Cubic YSc6AlN8 from first principles

This crystal was modelled from ScN (Fm-3m) by replacing 25% of the Sc by Al in an ordered pattern, then replacing 50% of the Al by Y in an ordered pattern.

We optimised the atoms and lattice with plane-wave PBE in VASP, keeping the symmetry. For comparison we relaxed it with the machine-learned potential PET-MAD-S 1.6.

Computing times, on virtual CPUs of a shared server
Method | k-points | One run
PBE (VASP) | 6×6×6 | 4.5 min on 1 CPU
PET-MAD-S 1.6 | n/a | under 1 s on 1 CPU
One run is the wall time to compute the 16-atom cell from scratch, at fixed geometry with those k-points, plus any analysis of its bands, orbitals and charges, which differs between methods.

The crystal is cubic, Fm-3m (No. 225), with a = 9.043 Å. Its sites are N 8c (1/4, 1/4, 1/4), 24e (0, 0, 0.260); Y 4a (0, 0, 0); Al 4b (0, 0, 1/2); Sc 24d (0, 1/4, 1/4). Y has 6 N at 2.35 Å; Sc has 6 N at 2.26 Å; Al has 6 N at 2.17 Å.

At 0 K, PET-MAD-S 1.6 finds no imaginary vibration at the zone centre. Its PBE energy of mixing from Sc3AlN4 and YSc3N4 in the Pm-3m structure is −23 meV/atom.

Property | Method and value
Band gap (eV) | PBE gives 0.14
Formation energy (eV/atom) | PBE gives −1.735, PET-MAD-S 1.6 gives −2.040
Volume per atom (Å³) | PBE gives 11.55, PET-MAD-S 1.6 gives 11.31
Bulk modulus (GPa) | PET-MAD-S 1.6 gives 195

The PBE gap is so narrow that the bands may be crossed or inverted.